Crystal record: Zr4Pt2Pd2AlGa3 (Imm2)

Zr4Pt2Pd2AlGa3 was built from Ti2PtPdGa2 (P-6m2) by replacing Ti by Zr, then replacing 25% of the Ga by Al in an ordered pattern.

The geometry is from r2SCAN (our DFT code, 500 eV cutoff) under symmetry constraints. Single-point runs followed with the hybrid HSE06 (our DFT code). Values from PBEsol (our DFT code) follow a separate relaxation.

Computing times, on virtual CPUs of a shared AMD EPYC server
Method | k-points | One run
r2SCAN (our DFT code) | 8×8×8 | 2.3 min on 2 CPUs
r2SCAN (VASP) | 8×8×8 | not given
PBEsol (our DFT code) | 8×8×8 | 2.8 min on 1 CPU
HSE06 (our DFT code) | 8×8×8 | 1.9 min on 16 CPUs
One run is the wall time to compute the 12-atom cell from scratch, at fixed geometry with those k-points, plus any analysis of its bands, orbitals and charges, which differs between methods.

HSE06 tends to make a metal's bands too wide and its moments too large, so a GGA is often nearer to measurement. The density of states is a broadened average over interpolated bands, and can be 20% or more from the value at the Fermi level itself.

The crystal is orthorhombic (Imm2). Its primitive cell in extended XYZ format, in Å:
12
Lattice="4.4764 0 0 -2.2382 3.8786 5.9304 2.2382 -3.8786 5.9304" pbc="T T T"
Zr 4.476 -0.056 1.482
Zr 0 0.058 7.413
Zr 4.476 -0.056 4.449
Zr 0 0.058 10.379
Al 2.238 -1.319 8.896
Ga 2.238 -1.266 2.965
Ga 4.476 -2.584 6.046
Ga 2.238 1.294 5.815
Pd 2.238 -1.291 5.982
Pd 0 2.588 5.879
Pt 2.238 1.329 2.965
Pt 2.238 1.247 8.896

Formation energy (eV/atom): r2SCAN gives −0.894, PBEsol gives −0.875
Volume per atom (Å³): r2SCAN gives 17.16, PBEsol gives 16.71
Density of states within 0.4 eV of E_F (states/eV per atom): r2SCAN gives 0.60, HSE06 gives 0.51, PBEsol gives 0.57

It has no band gap in r2SCAN. It has none in HSE06 either.

At 0 K, the machine-learned potential PET-OMAD-S finds a vibration that is very soft or unstable. Its r2SCAN energy of mixing from Zr2PtPdGa2 and Zr2PtPdAl2 in the P-6m2 structure is −6 meV/atom.